Relaxed structures: TiAu

In TiAu, one Ti atom in 16 was replaced by Ca, Ga or Re. All runs used one cell of 32 atoms, in which the atoms and the lattice relaxed.

TiAu (P4/nmm), relaxed in SOGGA (VASP):
{"group": "P4/nmm", "origin": 2, "cell": {"a": 3.289, "c": 6.001}, "sites": [["Au", "2c", 0.25, 0.25, 0.3624], ["Ti", "2c", 0.25, 0.25, 0.8646]]}

Ca substituting for Ti in TiAu (P4/nmm), 1 in 16, relaxed in r2SCAN (our DFT code):
{"group": "I4mm", "cell": {"a": 9.515, "c": 12.167}, "sites": [["Au", "2a", 0, 0, 0.0518], ["Au", "2a", 0, 0, 0.553], ["Au", "4b", 0, 0.5, 0.0542], ["Au", "8c", 0.2483, 0.2483, 0.5557], ["Au", "8d", 0, 0.2489, 0.1938], ["Au", "8d", 0, 0.262, 0.6946], ["Ca", "2a", 0, 0, 0.8008], ["Ti", "2a", 0, 0, 0.3051], ["Ti", "4b", 0, 0.5, 0.3089], ["Ti", "8c", 0.2474, 0.2474, 0.3065], ["Ti", "8d", 0, 0.2484, 0.4432], ["Ti", "8d", 0, 0.2571, 0.947]]}

Ca substituting for Ti in TiAu (P4/nmm), 1 in 16, relaxed in PBEsol (our DFT code):
{"group": "I4mm", "cell": {"a": 9.45, "c": 12.026}, "sites": [["Au", "2a", 0, 0, 0.0533], ["Au", "2a", 0, 0, 0.5534], ["Au", "4b", 0, 0.5, 0.0546], ["Au", "8c", 0.2485, 0.2485, 0.5558], ["Au", "8d", 0, 0.2493, 0.1935], ["Au", "8d", 0, 0.261, 0.694], ["Ca", "2a", 0, 0, 0.8023], ["Ti", "2a", 0, 0, 0.3056], ["Ti", "4b", 0, 0.5, 0.3089], ["Ti", "8c", 0.2476, 0.2476, 0.3067], ["Ti", "8d", 0, 0.2486, 0.4429], ["Ti", "8d", 0, 0.2573, 0.9466]]}

Ca substituting for Ti in TiAu (P4/nmm), 1 in 16, relaxed in SOGGA (VASP):
{"group": "I4mm", "cell": {"a": 9.406, "c": 11.988}, "sites": [["Au", "2a", 0, 0, 0.0545], ["Au", "2a", 0, 0, 0.5542], ["Au", "4b", 0, 0.5, 0.0552], ["Au", "8c", 0.2486, 0.2486, 0.5565], ["Au", "8d", 0, 0.2495, 0.1929], ["Au", "8d", 0, 0.2605, 0.6932], ["Ca", "2a", 0, 0, 0.803], ["Ti", "2a", 0, 0, 0.3055], ["Ti", "4b", 0, 0.5, 0.3086], ["Ti", "8c", 0.2476, 0.2476, 0.3065], ["Ti", "8d", 0, 0.2487, 0.443], ["Ti", "8d", 0, 0.2571, 0.9467]]}

Ca substituting for Ti in TiAu (P4/nmm), 1 in 16, relaxed in r2SCAN+SOC (our DFT code):
{"group": "I4mm", "cell": {"a": 9.513, "c": 12.103}, "sites": [["Au", "2a", 0, 0, 0.0523], ["Au", "2a", 0, 0, 0.5527], ["Au", "4b", 0, 0.5, 0.0542], ["Au", "8c", 0.2483, 0.2483, 0.5558], ["Au", "8d", 0, 0.249, 0.1937], ["Au", "8d", 0, 0.2621, 0.6944], ["Ca", "2a", 0, 0, 0.8007], ["Ti", "2a", 0, 0, 0.3046], ["Ti", "4b", 0, 0.5, 0.3085], ["Ti", "8c", 0.2474, 0.2474, 0.3059], ["Ti", "8d", 0, 0.2484, 0.4437], ["Ti", "8d", 0, 0.257, 0.9475]]}

Ca substituting for Ti in TiAu (P4/nmm), 1 in 16, relaxed in HSE06 (our DFT code):
{"group": "I4mm", "cell": {"a": 9.419, "c": 12.33}, "sites": [["Au", "2a", 0, 0, 0.0525], ["Au", "2a", 0, 0, 0.5546], ["Au", "4b", 0, 0.5, 0.0544], ["Au", "8c", 0.2485, 0.2485, 0.5562], ["Au", "8d", 0, 0.2488, 0.1933], ["Au", "8d", 0, 0.2625, 0.6939], ["Ca", "2a", 0, 0, 0.8008], ["Ti", "2a", 0, 0, 0.3062], ["Ti", "4b", 0, 0.5, 0.3104], ["Ti", "8c", 0.2472, 0.2472, 0.3078], ["Ti", "8d", 0, 0.2481, 0.4424], ["Ti", "8d", 0, 0.2568, 0.9455]]}

Ga substituting for Ti in TiAu (P4/nmm), 1 in 16, relaxed in r2SCAN (our DFT code):
{"group": "I4mm", "cell": {"a": 9.383, "c": 12.208}, "sites": [["Au", "2a", 0, 0, 0.0598], ["Au", "2a", 0, 0, 0.5508], ["Au", "4b", 0, 0.5, 0.056], ["Au", "8c", 0.2497, 0.2497, 0.5547], ["Au", "8d", 0, 0.2476, 0.6948], ["Au", "8d", 0, 0.2506, 0.1946], ["Ga", "2a", 0, 0, 0.8179], ["Ti", "2a", 0, 0, 0.3058], ["Ti", "4b", 0, 0.5, 0.3075], ["Ti", "8c", 0.2487, 0.2487, 0.806], ["Ti", "8d", 0, 0.2497, 0.9426], ["Ti", "8d", 0, 0.2507, 0.4421]]}

Ga substituting for Ti in TiAu (P4/nmm), 1 in 16, relaxed in PBEsol (our DFT code):
{"group": "I4mm", "cell": {"a": 9.328, "c": 12.058}, "sites": [["Au", "2a", 0, 0, 0.0598], ["Au", "2a", 0, 0, 0.5512], ["Au", "4b", 0, 0.5, 0.0563], ["Au", "8c", 0.2498, 0.2498, 0.5551], ["Au", "8d", 0, 0.248, 0.6944], ["Au", "8d", 0, 0.2505, 0.1942], ["Ga", "2a", 0, 0, 0.8167], ["Ti", "2a", 0, 0, 0.306], ["Ti", "4b", 0, 0.5, 0.3079], ["Ti", "8c", 0.249, 0.249, 0.8063], ["Ti", "8d", 0, 0.2499, 0.9424], ["Ti", "8d", 0, 0.2506, 0.442]]}

Ga substituting for Ti in TiAu (P4/nmm), 1 in 16, relaxed in SOGGA (VASP):
{"group": "I4mm", "cell": {"a": 9.289, "c": 12.014}, "sites": [["Au", "2a", 0, 0, 0.0602], ["Au", "2a", 0, 0, 0.5519], ["Au", "4b", 0, 0.5, 0.057], ["Au", "8c", 0.2499, 0.2499, 0.5557], ["Au", "8d", 0, 0.2479, 0.6938], ["Au", "8d", 0, 0.2505, 0.1936], ["Ga", "2a", 0, 0, 0.816], ["Ti", "2a", 0, 0, 0.306], ["Ti", "4b", 0, 0.5, 0.3077], ["Ti", "8c", 0.2491, 0.2491, 0.8063], ["Ti", "8d", 0, 0.2498, 0.9425], ["Ti", "8d", 0, 0.2506, 0.4422]]}

Ga substituting for Ti in TiAu (P4/nmm), 1 in 16, relaxed in r2SCAN+SOC (our DFT code):
{"group": "I4mm", "cell": {"a": 9.381, "c": 12.143}, "sites": [["Au", "2a", 0, 0, 0.06], ["Au", "2a", 0, 0, 0.5511], ["Au", "4b", 0, 0.5, 0.0562], ["Au", "8c", 0.2498, 0.2498, 0.5549], ["Au", "8d", 0, 0.2478, 0.6947], ["Au", "8d", 0, 0.2505, 0.1943], ["Ga", "2a", 0, 0, 0.8169], ["Ti", "2a", 0, 0, 0.3054], ["Ti", "4b", 0, 0.5, 0.307], ["Ti", "8c", 0.2489, 0.2489, 0.8055], ["Ti", "8d", 0, 0.2496, 0.943], ["Ti", "8d", 0, 0.2506, 0.4427]]}

Ga substituting for Ti in TiAu (P4/nmm), 1 in 16, relaxed in HSE06 (our DFT code):
{"group": "I4mm", "cell": {"a": 9.29, "c": 12.367}, "sites": [["Au", "2a", 0, 0, 0.0596], ["Au", "2a", 0, 0, 0.5516], ["Au", "4b", 0, 0.5, 0.0564], ["Au", "8c", 0.25, 0.25, 0.5551], ["Au", "8d", 0, 0.2478, 0.6943], ["Au", "8d", 0, 0.2507, 0.1942], ["Ga", "2a", 0, 0, 0.8186], ["Ti", "2a", 0, 0, 0.3066], ["Ti", "4b", 0, 0.5, 0.3088], ["Ti", "8c", 0.249, 0.249, 0.8071], ["Ti", "8d", 0, 0.2499, 0.9415], ["Ti", "8d", 0, 0.2503, 0.4412]]}

Re substituting for Ti in TiAu (P4/nmm), 1 in 16, relaxed in r2SCAN (our DFT code):
{"group": "I4mm", "cell": {"a": 9.406, "c": 12.118}, "sites": [["Au", "2a", 0, 0, 0.0635], ["Au", "2a", 0, 0, 0.5565], ["Au", "4b", 0, 0.5, 0.0542], ["Au", "8c", 0.249, 0.249, 0.0544], ["Au", "8d", 0, 0.2479, 0.6942], ["Au", "8d", 0, 0.2516, 0.1939], ["Re", "2a", 0, 0, 0.8255], ["Ti", "2a", 0, 0, 0.3073], ["Ti", "4b", 0, 0.5, 0.3069], ["Ti", "8c", 0.2473, 0.2473, 0.305], ["Ti", "8d", 0, 0.2444, 0.9402], ["Ti", "8d", 0, 0.2501, 0.4435]]}

Re substituting for Ti in TiAu (P4/nmm), 1 in 16, relaxed in PBEsol (our DFT code):
{"group": "I4mm", "cell": {"a": 9.352, "c": 11.97}, "sites": [["Au", "2a", 0, 0, 0.0624], ["Au", "2a", 0, 0, 0.5576], ["Au", "4b", 0, 0.5, 0.0548], ["Au", "8c", 0.2491, 0.2491, 0.0549], ["Au", "8d", 0, 0.2487, 0.6939], ["Au", "8d", 0, 0.2511, 0.1936], ["Re", "2a", 0, 0, 0.8233], ["Ti", "2a", 0, 0, 0.3075], ["Ti", "4b", 0, 0.5, 0.3074], ["Ti", "8c", 0.2474, 0.2474, 0.3056], ["Ti", "8d", 0, 0.2451, 0.9399], ["Ti", "8d", 0, 0.2499, 0.4434]]}

Re substituting for Ti in TiAu (P4/nmm), 1 in 16, relaxed in SOGGA (VASP):
{"group": "I4mm", "cell": {"a": 9.31, "c": 11.932}, "sites": [["Au", "2a", 0, 0, 0.062], ["Au", "2a", 0, 0, 0.5583], ["Au", "4b", 0, 0.5, 0.0557], ["Au", "8c", 0.2491, 0.2491, 0.0556], ["Au", "8d", 0, 0.2487, 0.6932], ["Au", "8d", 0, 0.2509, 0.193], ["Re", "2a", 0, 0, 0.822], ["Ti", "2a", 0, 0, 0.3076], ["Ti", "4b", 0, 0.5, 0.3073], ["Ti", "8c", 0.2476, 0.2476, 0.3056], ["Ti", "8d", 0, 0.2456, 0.9402], ["Ti", "8d", 0, 0.2499, 0.4434]]}

Re substituting for Ti in TiAu (P4/nmm), 1 in 16, relaxed in r2SCAN+SOC (our DFT code):
{"group": "I4mm", "cell": {"a": 9.399, "c": 12.064}, "sites": [["Au", "2a", 0, 0, 0.0626], ["Au", "2a", 0, 0, 0.5572], ["Au", "4b", 0, 0.5, 0.0547], ["Au", "8c", 0.249, 0.249, 0.0547], ["Au", "8d", 0, 0.2483, 0.694], ["Au", "8d", 0, 0.2512, 0.1937], ["Re", "2a", 0, 0, 0.8233], ["Ti", "2a", 0, 0, 0.3072], ["Ti", "4b", 0, 0.5, 0.3064], ["Ti", "8c", 0.2473, 0.2473, 0.3048], ["Ti", "8d", 0, 0.2452, 0.9407], ["Ti", "8d", 0, 0.2501, 0.444]]}

Re substituting for Ti in TiAu (P4/nmm), 1 in 16, relaxed in HSE06 (our DFT code):
{"group": "I4mm", "cell": {"a": 9.304, "c": 12.288}, "sites": [["Au", "2a", 0, 0, 0.0625], ["Au", "2a", 0, 0, 0.5557], ["Au", "4b", 0, 0.5, 0.0556], ["Au", "8c", 0.2491, 0.2491, 0.0549], ["Au", "8d", 0, 0.2464, 0.694], ["Au", "8d", 0, 0.2516, 0.1935], ["Re", "2a", 0, 0, 0.8267], ["Ti", "2a", 0, 0, 0.3081], ["Ti", "4b", 0, 0.5, 0.3074], ["Ti", "8c", 0.2468, 0.2468, 0.3058], ["Ti", "8d", 0, 0.2458, 0.9398], ["Ti", "8d", 0, 0.2505, 0.4422]]}
